Crystal record: NaCuAgPS4 (I-4)

This crystal was derived from NaCu2PS4 (I-42m) by replacing 50% of the Cu by Ag in an ordered pattern.

How was it computed?
Structure relaxed by PBEsol in the program Quantum ESPRESSO. Relaxed separately: the hybrid HSE06 (VASP) and the machine-learned potential PET-OMat-S.

Computing times, on virtual CPUs of a shared Intel Xeon server
Method | k-points | One run
PBEsol (Quantum ESPRESSO) | 6×6×6 | 1.9 min on 8 CPUs
r2SCAN (GPAW) | 6×6×6 | not given
DD-RSH-CAM (VASP) | 3×3×3 | not given
HSE06 (VASP) | 3×3×3 | not given
PET-OMat-S | n/a | under 1 s on 1 CPU
One run is the wall time to compute the 8-atom cell from scratch, at fixed geometry with those k-points, plus any analysis of its bands, orbitals and charges, which differs between methods. One run of DD-RSH-CAM (VASP) leaves out the run for its permittivity. Semilocal runs correct the energies, forces and stresses of HSE06 (VASP) for a coarse k-mesh, and a single run's time leaves them out.

The formation energy's elemental references include orthorhombic P and the S8 molecule. The HSE06 k-mesh is coarse, which can put its gap about 0.05 eV off.

Where are the atoms?
The crystal is tetragonal (I-4). Its primitive cell in extended XYZ format, in Å:
8
Lattice="-2.9693 2.9693 4.5108 2.9693 -2.9693 4.5108 2.9693 2.9693 -4.5108" pbc="T T T"
Na 0 0 0
P 0 0 4.511
S 4.066 1.672 -1.175
S 1.672 1.873 1.175
S -1.096 1.298 3.335
S 1.298 1.096 5.686
Ag 2.969 0 2.255
Cu 0 2.969 2.255

What does the calculation predict?
Band gap (eV): PBEsol gives 1.57, HSE06 gives 2.96
Formation energy (eV/atom): PBEsol gives −0.484, HSE06 gives −0.561, PET-OMat-S gives −0.469
Volume per atom (Å³): PBEsol gives 19.89, HSE06 gives 20.81, PET-OMat-S gives 20.84
Bulk modulus (GPa): PBEsol gives 57, PET-OMat-S gives 49
Harmonic-mean electron mass (m_e): HSE06 gives 0.266
Harmonic-mean hole mass (m_e): HSE06 gives 0.81

In PBEsol the gap is indirect; the valence edge is mainly S p and Cu d.

What is known of its stability?
At 0 K, PBEsol finds no imaginary vibration at the zone centre. Its PBEsol energy of mixing from NaCu2PS4 and NaAg2PS4 in the I-42m structure is −7 meV/atom.